Relaxed structures: FeIr2

Films of FeIr2 with (11-20) faces were cut to different thicknesses. Each has the bulk's composition, and bare surfaces. Indices refer to the conventional cell of the ordered crystal (P-3m1). On the cubic axes of the simpler crystal in which Fe and Ir aren't told apart, (11-20) is of the type {110}. The in-plane lattice was held at the bulk's, and all atoms relaxed.

FeIr2 (P-3m1), spin-polarized, relaxed in PBEsol:
{"group": "P-3m1", "cell": {"a": 2.672, "c": 6.4}, "sites": [["Fe", "1a", 0, 0, 0], ["Ir", "2d", "1/3", "2/3", 0.3215]]}

The (11-20) surface of FeIr2 (P-3m1), 4.0 Å film, spin-polarized, relaxed in r2SCAN:
9
Lattice="6.4732 0 0 0 4.673 0 0 0 15.6721" pbc="T T F"
Ir 4.342 0.782 6.582
Fe 0 2.337 6.63
Ir 2.132 3.892 6.582
Fe 0 0 7.836
Ir 2.115 1.552 7.836
Ir 4.358 3.121 7.836
Fe 0 2.337 9.042
Ir 4.342 0.782 9.09
Ir 2.132 3.892 9.09

The (11-20) surface of FeIr2 (P-3m1), 4.0 Å film, spin-polarized, relaxed in PBEsol:
9
Lattice="6.4003 0 0 0 4.6282 0 0 0 15.6721" pbc="T T F"
Ir 4.298 0.768 6.596
Ir 2.102 3.86 6.596
Fe 0 2.314 6.676
Fe 0 0 7.836
Ir 2.054 1.552 7.836
Ir 4.346 3.077 7.836
Fe 0 2.314 8.996
Ir 4.298 0.768 9.076
Ir 2.102 3.86 9.076

The (11-20) surface of FeIr2 (P-3m1), 5.3 Å film, spin-polarized, relaxed in r2SCAN:
12
Lattice="6.4732 0 0 0 4.673 0 0 0 17.0081" pbc="T T F"
Fe 0 2.337 6.475
Ir 4.317 0.754 6.697
Ir 2.156 3.919 6.697
Ir 2.013 1.586 7.638
Ir 4.46 3.087 7.638
Fe 0 0 7.789
Fe 0 2.337 9.219
Ir 4.46 0.751 9.371
Ir 2.013 3.922 9.371
Ir 2.156 1.582 10.312
Ir 4.317 3.091 10.312
Fe 0 0 10.533

The (11-20) surface of FeIr2 (P-3m1), 5.3 Å film, spin-polarized, relaxed in PBEsol:
12
Lattice="6.4003 0 0 0 4.6282 0 0 0 17.0081" pbc="T T F"
Ir 4.322 0.76 6.678
Fe 0 2.314 6.664
Ir 2.078 3.868 6.678
Ir 2.055 1.551 7.674
Ir 4.345 3.077 7.674
Fe 0 0 7.859
Fe 0 2.314 9.149
Ir 4.345 0.763 9.334
Ir 2.055 3.865 9.334
Fe 0 0 10.344
Ir 2.078 1.554 10.33
Ir 4.322 3.074 10.33

The (11-20) surface of FeIr2 (P-3m1), 6.7 Å film, spin-polarized, relaxed in r2SCAN:
15
Lattice="6.4732 0 0 0 4.673 0 0 0 18.3442" pbc="T T F"
Fe 0 2.337 6.546
Ir 4.323 0.776 6.611
Ir 2.151 3.897 6.611
Ir 2.07 1.584 7.742
Ir 4.404 3.089 7.742
Fe 0 0 7.762
Ir 4.412 0.784 9.172
Fe 0 2.337 9.172
Ir 2.061 3.889 9.172
Fe 0 0 10.582
Ir 2.07 1.584 10.602
Ir 4.404 3.089 10.602
Ir 4.323 0.776 11.734
Ir 2.151 3.897 11.734
Fe 0 2.337 11.798

The (11-20) surface of FeIr2 (P-3m1), 6.7 Å film, spin-polarized, relaxed in PBEsol:
15
Lattice="6.4003 0 0 0 4.6282 0 0 0 18.3442" pbc="T T F"
Ir 4.299 0.774 6.623
Ir 2.101 3.854 6.623
Fe 0 2.314 6.664
Fe 0 0 7.834
Ir 2.047 1.549 7.772
Ir 4.353 3.08 7.772
Ir 4.353 0.779 9.172
Fe 0 2.314 9.172
Ir 2.047 3.849 9.172
Fe 0 0 10.511
Ir 2.047 1.549 10.572
Ir 4.353 3.08 10.572
Ir 4.299 0.774 11.721
Fe 0 2.314 11.68
Ir 2.101 3.854 11.721
